Relaxed structures: InGaSe2

In InGaSe2, every Se atom was replaced by S or Te. Each began in the structure of InGaSe2, and the atoms and the lattice relaxed within its symmetry.

InGaSe2 (R3m), relaxed in r2SCAN+rVV10 (VASP):
{"group": "R3m", "cell": {"a": 3.88, "c": 24.826}, "sites": [["Ga", "3a", 0, 0, 0.0011], ["In", "3a", 0, 0, 0.1063], ["Se", "3a", 0, 0, 0.623], ["Se", "3a", 0, 0, 0.8273]]}

InGaSe2 (R3m), relaxed in LDA (SIESTA):
{"group": "R3m", "cell": {"a": 3.868, "c": 24.053}, "sites": [["Ga", "3a", 0, 0, 0], ["In", "3a", 0, 0, 0.8926], ["Se", "3a", 0, 0, 0.1695], ["Se", "3a", 0, 0, 0.3803]]}

InGaS2 (R3m), relaxed in r2SCAN+rVV10 (VASP):
{"group": "R3m", "cell": {"a": 3.713, "c": 23.95}, "sites": [["Ga", "3a", 0, 0, 0.9988], ["In", "3a", 0, 0, 0.1081], ["S", "3a", 0, 0, 0.6232], ["S", "3a", 0, 0, 0.8276]]}

InGaS2 (R3m), relaxed in LDA (SIESTA):
{"group": "R3m", "cell": {"a": 3.687, "c": 23.2}, "sites": [["Ga", "3a", 0, 0, 0.0023], ["In", "3a", 0, 0, 0.8908], ["S", "3a", 0, 0, 0.1688], ["S", "3a", 0, 0, 0.3805]]}

InGaTe2 (R3m), relaxed in PBE+D3(BJ) (VASP):
{"group": "R3m", "cell": {"a": 4.197, "c": 25.535}, "sites": [["Ga", "3a", 0, 0, 0.9974], ["In", "3a", 0, 0, 0.8949], ["Te", "3a", 0, 0, 0.1709], ["Te", "3a", 0, 0, 0.3792]]}

InGaTe2 (R3m), relaxed in r2SCAN+rVV10 (VASP):
{"group": "R3m", "cell": {"a": 4.187, "c": 26.191}, "sites": [["Ga", "3a", 0, 0, 0.0041], ["In", "3a", 0, 0, 0.1037], ["Te", "3a", 0, 0, 0.6242], ["Te", "3a", 0, 0, 0.8257]]}

InGaTe2 (R3m), relaxed in LDA (SIESTA):
{"group": "R3m", "cell": {"a": 4.166, "c": 25.195}, "sites": [["Ga", "3a", 0, 0, 0.0027], ["In", "3a", 0, 0, 0.1051], ["Te", "3a", 0, 0, 0.6206], ["Te", "3a", 0, 0, 0.8292]]}

InGaS2 (R3m), held on the lattice of InGaSe2, relaxed in PBE+D3(BJ) (VASP):
{"group": "R3m", "cell": {"a": 3.898, "c": 24.46}, "sites": [["Ga", "3a", 0, 0, 0.0004], ["In", "3a", 0, 0, 0.892], ["S", "3a", 0, 0, 0.1769], ["S", "3a", 0, 0, 0.373]]}

InGaS2 (R3m), held on the lattice of InGaSe2, relaxed in r2SCAN+rVV10 (VASP):
{"group": "R3m", "cell": {"a": 3.88, "c": 24.835}, "sites": [["Ga", "3a", 0, 0, 0.9993], ["In", "3a", 0, 0, 0.893], ["S", "3a", 0, 0, 0.1791], ["S", "3a", 0, 0, 0.3709]]}

InGaS2 (R3m), held on the lattice of InGaSe2, relaxed in LDA (SIESTA):
{"group": "R3m", "cell": {"a": 3.87, "c": 24.023}, "sites": [["Ga", "3a", 0, 0, 0.9995], ["In", "3a", 0, 0, 0.1082], ["S", "3a", 0, 0, 0.6257], ["S", "3a", 0, 0, 0.8243]]}
